Relaxed structures: Ta9ZnPd26

A second Zn atom was put on Pd sites at different distances from the first, in Zn-doped TaPd3. All runs used one cell of 36 atoms, in which the atoms and the lattice relaxed.

Ta9ZnPd26 (I4/mmm), relaxed in r2SCAN:
{"group": "I4/mmm", "cell": {"a": 11.698, "c": 7.979}, "sites": [["Pd", "4d", 0, 0.5, 0.25], ["Pd", "8h", 0.1651, 0.1651, 0], ["Pd", "8j", 0, 0.3343, 0.5], ["Pd", "16k", 0.1665, 0.3335, 0.25], ["Pd", "16n", 0, 0.1651, 0.2553], ["Ta", "2a", 0, 0, 0], ["Ta", "8h", 0.1708, 0.1708, 0.5], ["Ta", "8i", 0, 0.3334, 0], ["Zn", "2b", 0, 0, 0.5]]}

Ta9ZnPd26 (I4/mmm), relaxed in PBEsol:
{"group": "I4/mmm", "cell": {"a": 11.637, "c": 7.93}, "sites": [["Pd", "4d", 0, 0.5, 0.25], ["Pd", "8h", 0.1654, 0.1654, 0], ["Pd", "8j", 0, 0.3341, 0.5], ["Pd", "16k", 0.1665, 0.3335, 0.25], ["Pd", "16n", 0, 0.1652, 0.2548], ["Ta", "2a", 0, 0, 0], ["Ta", "8h", 0.1707, 0.1707, 0.5], ["Ta", "8i", 0, 0.3334, 0], ["Zn", "2b", 0, 0, 0.5]]}

Ta9Zn2Pd25 (Cm), close pair, relaxed in r2SCAN:
{"group": "Cm", "cell": {"a": 14.162, "b": 11.634, "c": 8.033, "beta": 124.43}, "sites": [["Pd", "2a", 0.0001, 0.5, 0.7509], ["Pd", "2a", 0.1661, 0, 0.4213], ["Pd", "2a", 0.1665, 0, 0.9125], ["Pd", "2a", 0.1706, 0.5, 0.1684], ["Pd", "2a", 0.3345, 0, 0.8344], ["Pd", "2a", 0.3353, 0.5, 0.5786], ["Pd", "2a", 0.4999, 0, 0.2481], ["Pd", "4b", 0.0015, 0.1662, 0.7483], ["Pd", "4b", 0.1651, 0.3323, 0.4152], ["Pd", "4b", 0.1652, 0.1658, 0.166], ["Pd", "4b", 0.1688, 0.3361, 0.9181], ["Pd", "4b", 0.3336, 0.1674, 0.5849], ["Pd", "4b", 0.3338, 0.1677, 0.0827], ["Pd", "4b", 0.3343, 0.3416, 0.8361], ["Pd", "4b", 0.4961, 0.34, 0.2521], ["Pd", "4b", 0.4999, 0.1668, 0.4996], ["Ta", "2a", 0.0054, 0, 0.9985], ["Ta", "2a", 0.1604, 0.5, 0.6529], ["Ta", "2a", 0.334, 0, 0.3341], ["Ta", "4b", 0.1716, 0.1706, 0.6718], ["Ta", "4b", 0.3293, 0.3262, 0.3347], ["Ta", "4b", 0.4994, 0.167, 0.9991], ["Zn", "2a", 0.3309, 0.5, 0.0826], ["Zn", "2a", 0.4991, 0.5, 0.5005]]}

Ta9Zn2Pd25 (Cm), close pair, relaxed in PBEsol:
{"group": "Cm", "cell": {"a": 14.083, "b": 11.579, "c": 7.981, "beta": 124.4}, "sites": [["Pd", "2a", 0.0001, 0.5, 0.7509], ["Pd", "2a", 0.166, 0, 0.4208], ["Pd", "2a", 0.1664, 0, 0.9128], ["Pd", "2a", 0.1704, 0.5, 0.1685], ["Pd", "2a", 0.3343, 0, 0.8342], ["Pd", "2a", 0.3352, 0.5, 0.5794], ["Pd", "2a", 0.4999, 0, 0.2483], ["Pd", "4b", 0.0014, 0.1663, 0.7484], ["Pd", "4b", 0.1652, 0.3324, 0.4152], ["Pd", "4b", 0.1654, 0.1658, 0.1661], ["Pd", "4b", 0.1687, 0.336, 0.9181], ["Pd", "4b", 0.3336, 0.1672, 0.5846], ["Pd", "4b", 0.3338, 0.1676, 0.0829], ["Pd", "4b", 0.3342, 0.3405, 0.8357], ["Pd", "4b", 0.4962, 0.3397, 0.2517], ["Pd", "4b", 0.5, 0.1669, 0.4996], ["Ta", "2a", 0.0051, 0, 0.9984], ["Ta", "2a", 0.1608, 0.5, 0.6536], ["Ta", "2a", 0.3339, 0, 0.3341], ["Ta", "4b", 0.1713, 0.1705, 0.6716], ["Ta", "4b", 0.3295, 0.3264, 0.3346], ["Ta", "4b", 0.4995, 0.167, 0.9993], ["Zn", "2a", 0.331, 0.5, 0.0823], ["Zn", "2a", 0.4992, 0.5, 0.5009]]}

Ta9Zn2Pd25 (Immm), middle pair, relaxed in r2SCAN:
{"group": "Immm", "cell": {"a": 7.94, "b": 11.705, "c": 11.733}, "sites": [["Pd", "2c", 0, 0, 0.5], ["Pd", "4e", 0.2406, 0.5, 0.5], ["Pd", "4i", 0, 0, 0.1642], ["Pd", "8l", 0, 0.3317, 0.1634], ["Pd", "8m", 0.2499, 0, 0.3342], ["Pd", "8n", 0.2442, 0.1689, 0.5], ["Pd", "16o", 0.2449, 0.3334, 0.3346], ["Ta", "2d", 0, 0.5, 0], ["Ta", "4g", 0, 0.1662, 0], ["Ta", "4j", 0, 0.5, 0.3245], ["Ta", "8l", 0, 0.1629, 0.3292], ["Zn", "4h", 0, 0.3343, 0.5]]}

Ta9Zn2Pd25 (Immm), middle pair, relaxed in PBEsol:
{"group": "Immm", "cell": {"a": 7.894, "b": 11.645, "c": 11.67}, "sites": [["Pd", "2b", 0, 0.5, 0.5], ["Pd", "4f", 0.2415, 0, 0.5], ["Pd", "4j", 0, 0.5, 0.1645], ["Pd", "8l", 0, 0.168, 0.164], ["Pd", "8m", 0.2499, 0.5, 0.3341], ["Pd", "8n", 0.2449, 0.3313, 0.5], ["Pd", "16o", 0.2454, 0.1666, 0.3346], ["Ta", "2a", 0, 0, 0], ["Ta", "4g", 0, 0.3338, 0], ["Ta", "4i", 0, 0, 0.3248], ["Ta", "8l", 0, 0.3369, 0.3293], ["Zn", "4h", 0, 0.1658, 0.5]]}

Ta9Zn2Pd25 (C2), far pair, relaxed in r2SCAN:
{"group": "C2", "cell": {"a": 8.032, "b": 16.478, "c": 9.168, "beta": 115.97}, "sites": [["Pd", "2a", 0, 0.1649, 0], ["Pd", "2a", 0, 0.8347, 0], ["Pd", "2b", 0, 0.0833, 0.5], ["Pd", "2b", 0, 0.2511, 0.5], ["Pd", "2b", 0, 0.4201, 0.5], ["Pd", "2b", 0, 0.747, 0.5], ["Pd", "2b", 0, 0.9154, 0.5], ["Pd", "4c", 0.1603, 0.5827, 0.8287], ["Pd", "4c", 0.1638, 0.4173, 0.8345], ["Pd", "4c", 0.1654, 0.7499, 0.8328], ["Pd", "4c", 0.1675, 0.3329, 0.335], ["Pd", "4c", 0.1679, 0.2498, 0.8327], ["Pd", "4c", 0.1681, 0.6641, 0.3404], ["Pd", "4c", 0.1699, 0.9174, 0.8342], ["Pd", "4c", 0.17, 0.003, 0.3358], ["Pd", "4c", 0.1732, 0.0825, 0.8368], ["Ta", "2a", 0, 0.3297, 0], ["Ta", "2a", 0, 0.6708, 0], ["Ta", "2a", 0, 0.9997, 0], ["Ta", "4c", 0.1574, 0.1691, 0.3283], ["Ta", "4c", 0.1662, 0.8333, 0.3327], ["Ta", "4c", 0.1742, 0.4975, 0.3362], ["Zn", "2a", 0, 0.5004, 0], ["Zn", "2b", 0, 0.5842, 0.5]]}

Ta9Zn2Pd25 (C2), far pair, relaxed in PBEsol:
{"group": "C2", "cell": {"a": 7.979, "b": 16.397, "c": 9.12, "beta": 115.93}, "sites": [["Pd", "2a", 0, 0.1651, 0], ["Pd", "2a", 0, 0.8345, 0], ["Pd", "2b", 0, 0.0833, 0.5], ["Pd", "2b", 0, 0.251, 0.5], ["Pd", "2b", 0, 0.4199, 0.5], ["Pd", "2b", 0, 0.7471, 0.5], ["Pd", "2b", 0, 0.9155, 0.5], ["Pd", "4c", 0.1609, 0.5827, 0.8289], ["Pd", "4c", 0.1641, 0.4173, 0.8345], ["Pd", "4c", 0.1655, 0.7499, 0.8328], ["Pd", "4c", 0.1673, 0.333, 0.3347], ["Pd", "4c", 0.1676, 0.2498, 0.8327], ["Pd", "4c", 0.168, 0.6643, 0.3395], ["Pd", "4c", 0.1696, 0.0027, 0.3358], ["Pd", "4c", 0.1697, 0.9174, 0.8342], ["Pd", "4c", 0.1726, 0.0826, 0.8367], ["Ta", "2a", 0, 0.3298, 0], ["Ta", "2a", 0, 0.6706, 0], ["Ta", "2a", 0, 0.9998, 0], ["Ta", "4c", 0.1579, 0.169, 0.3286], ["Ta", "4c", 0.1663, 0.8333, 0.3328], ["Ta", "4c", 0.1738, 0.4976, 0.3361], ["Zn", "2a", 0, 0.5004, 0], ["Zn", "2b", 0, 0.5841, 0.5]]}
